Computed properties of BaVN3 (Cmcm)

The starting structure is a calculated one from the Open Quantum Materials Database.

The geometry is from PBEsol (VASP, 520 eV cutoff) under symmetry constraints. Single-point runs followed with MS0 (VASP). Values from the machine-learned potential PET-OMat-S follow a separate relaxation.

Computing times, on virtual CPUs of a shared Intel Xeon server
Method | k-points | One run
PBEsol (VASP) | 8×8×5 | not given
r2SCAN (VASP) | 8×8×5 | not given
MS0 (VASP) | 8×8×5 | not given
HSE06 (VASP) | 4×4×3 | not given
PET-OMat-S | n/a | under 1 s on 1 CPU
PBEsol+DMFT (w2dynamics) | 8×6×8 | 11 min on 8 CPUs
One run is the wall time to compute the 10-atom cell from scratch, at fixed geometry with those k-points, plus any analysis of its bands, orbitals and charges, which differs between methods. DMFT's k-points and times are for primitive cells, which can have fewer atoms, and one run covers its bands and all the iterations of its loop.

MS0 is the first meta-GGA “made simple”. The density of states is a broadened average over interpolated bands, and can be 20% or more from the value at the Fermi level itself.

Formation energy (eV/atom): PBEsol gives −0.978, PET-OMat-S gives −0.890
Volume per atom (Å³): PBEsol gives 15.25, PET-OMat-S gives 16.05
Bulk modulus (GPa): PET-OMat-S gives 85
Density of states at E_F (states/eV per atom): PBEsol gives 0.24, MS0 gives 0.15

It has no band gap in PBEsol, and the states at the Fermi level are mainly V d and N p. Dynamical mean-field theory (PBEsol+DMFT in w2dynamics; U = 5.8 eV and J = 0.64 eV on V d; a static U of 6 eV on N p) describes the paramagnet at 600 K. Such results depend on U and J, and some true Mott insulators stay metals. The paramagnet is a semimetal, or has a gap too narrow to survive at this temperature. It has no large unscreened d moment.

At 0 K, PET-OMat-S finds it unstable, with imaginary vibration at the zone centre (down to 31i cm⁻¹).

{"space_group": "Cmcm (No. 63)", "abc_angstrom": [4.245, 12.575, 5.714], "angles": [90, 90, 90], "sites": [["N", "4a", 0, 0, 0], ["N", "8g", 0.1547, 0.3269, 0.25], ["V", "4c", 0, 0.0885, 0.75], ["Ba", "4c", 0, 0.6334, 0.25]]}